Magnetic moments of Lu2Cu9Cr3As7 (Pm)

The starting structure is that of Ce2Cu9Mn3As7 (P-6), with Mn replaced by Cr, and Ce replaced by Lu.

VASP relaxed the atoms and the lattice in PBE, with PBE PAW potentials (Cr_pv, Cu, As, Lu_3), a 520 eV cutoff, Gaussian smearing of 0.1 eV and 3×3×7 k-points along the computed cell's own vectors. The spins are collinear and spin–orbit coupling is left out, so no moment has an orbital part. An atom's moment is the part within a sphere round it, so the atoms' moments needn't add up to the cell's. In a test, such moments on V to Ni lay typically 0.2 to 0.4 μB from measured ordered moments. In a test, a search of spin orders like the one below ended with antiparallel spins for three in four known antiferromagnets, and with parallel ones for seven in eight ferromagnets.

Computing times, on virtual CPUs of a shared Intel Xeon server
Method | k-points | Work | Runs | Total CPU time
PBE (VASP) | 3×3×7 | 1 cell of 21 atoms, relaxed | 8 | 5.4 h
A total includes any relaxation, mostly from another method's geometry, and further runs for band edges, spin states, other properties or references, whose cells and meshes can differ.

The relaxed crystal lies within 0.1 Å of the higher symmetry P-6. In a test of crystals so near a higher symmetry, about one in twenty had stopped over 1 meV per atom short of its minimum. The PBE formation energy is against the pure elements, each relaxed by the same method, and has no fitted corrections. In a test on known compounds, such values lay typically 0.05 eV per atom from measured enthalpies, and over 0.18 in one case of ten. It doesn't show whether the crystal is stable against other compounds.

Property | Method and value
Net spin moment of the 21-atom cell | PBE gives 3.30 μB
Formation energy | PBE gives −0.247 eV/atom
Volume | PBE gives 15.47 Å³ per atom

In PBE the state given has antiparallel spins that don't cancel, and no gap or one of under 0.1 eV. Its spins started with sizes of 3 μB on Cr. The crystal was first relaxed from a start with parallel spins, and one other pattern of signs was then tried at that geometry. That lay 19 meV per atom of Cr below the first state, so it was relaxed in its turn and is the one given. The first had parallel spins, with a net moment of 11.56 μB for this cell. An order that wasn't tried may lie lower. The relaxation kept the symmetry of the atoms and their starting spins. Any distortions of under 0.02 Å were then averaged out. The crystal started in the space group P-6 and ended in Pm. That change may belong to this one state at 0 K, and need not be seen in a sample.

The crystal is monoclinic (Pm). Its 21-atom cell in extended XYZ format, in Å:
21
Lattice="9.88 -0.0216 0 -4.9588 8.5595 0 0 0 3.8473" pbc="T T T"
Cr 1.701 4.949 1.924
Cr -0.254 7.553 1.924
Cr -1.497 4.552 1.924
Cu 4.095 5.371 0
Cu 3.147 0.873 0
Cu 7.54 2.289 0
Cu 0.266 3.278 0
Cu 1.968 7.157 0
Cu -2.246 6.674 0
Cu 1.745 2.077 1.924
Cu 7.179 0.469 1.924
Cu 5.857 5.967 1.924
As 2.744 3.357 0
As 5.571 0.699 0
As 6.46 4.475 0
As -0.773 2.065 1.924
As 3.515 6.844 1.924
As -2.761 8.18 1.924
As 0.005 5.722 0
Lu -4.942 8.549 0
Lu 4.936 2.841 1.924

Spin moments in μB, in the same order of atoms:
PBE: 3.21 3.16 −3.29 0.01 0.01 0.00 0.01 0.02 −0.01 0.01 0.00 0.01 −0.03 −0.04 0.03 0.04 −0.02 −0.04 −0.05 0.02 0.00